Mg2CdZn2Te5 (R3m)

Mg2CdZn2Te5 was built from Mg2CdZn2S5 (R3m; itself made from ZnS by substitution) by replacing S by Te.

How was it computed?
r2SCAN: meta-GGA DFT (our DFT code), gave the structure
HSE06: hybrid DFT (our DFT code), relaxed for itself

Computing times, on virtual CPUs of a shared Intel Xeon server
Method | k-points | One run
r2SCAN (our DFT code) | 6×6×6 | 2.1 min on 2 CPUs
PBEsol0 (our DFT code) | 4×4×4 | 2.8 min on 4 CPUs
HSE06 (our DFT code) | 4×4×4 | 2 min on 4 CPUs
One run is the wall time to compute the 10-atom cell from scratch, at fixed geometry with those k-points, plus any analysis of its bands, orbitals and charges, which differs between methods. Semilocal runs correct the energies, forces and stresses of PBEsol0 (our DFT code) and HSE06 (our DFT code) for a coarse k-mesh, and a single run's time leaves them out.

Spin-orbit coupling is left out of the properties listed below, though the crystal holds Te. For the thermal conductivity, force constants were fitted to randomly displaced supercells, with k-meshes of their own, for the phonons' Boltzmann equation with three-phonon, four-phonon and isotope scattering. The crystal is perfect, ordered and at its 0 K volume, and conduction and scattering by electrons are left out. With r2SCAN or PBEsol, half of about 90 measured crystals came within a fifth and nine in ten within a factor of 2, not counting the softest and most anharmonic, for which no value is given. A random alloy can conduct several times less than an ordered one, and tens of times less if its masses differ widely. A learned potential lacks long-range dipole forces, and is typically 10 to 25% from DFT. The HSE06 k-mesh is coarse, which can put its gap about 0.05 eV off.

What does the calculation predict?
Property | r2SCAN | HSE06
Band gap (eV) | 1.70 | 2.09
Formation energy (eV/atom) | −0.742 | −0.768
Volume per atom (Å³) | 31.95 | 32.14
Mean lattice thermal conductivity at 300 K (W/(m K)) | 5.02 | n/a

In r2SCAN the gap is direct; the valence edge is mainly Te p; the conduction edge is mainly Zn s and Te s. LDA in the program VASP disagrees on the band gap, giving 0.99 eV. The hybrid PBEsol0 in our DFT code disagrees on the band gap, giving 2.76 eV.

What is known of its stability?
At 0 K, r2SCAN finds no imaginary vibration at the zone centre, though PBEsol in our DFT code finds a vibration that is very soft or unstable.

Where are the atoms?
The crystal is trigonal (R3m). Its primitive cell in fractional coordinates:
a, b, c = 4.475, 4.475, 18.599 Å; α, β, γ = 96.91°, 96.91°, 60°
Mg 0.8639 0.8639 0.5916
Mg 0.0029 0.0029 0.0088
Te 0.3185 0.3185 0.9556
Te 0.9144 0.9144 0.7433
Te 0.5127 0.5127 0.5382
Te 0.7832 0.7832 0.3495
Te 0.0537 0.0537 0.1611
Zn 0.4646 0.4646 0.3938
Zn 0.7352 0.7352 0.2057
Cd 0.2674 0.2674 0.8023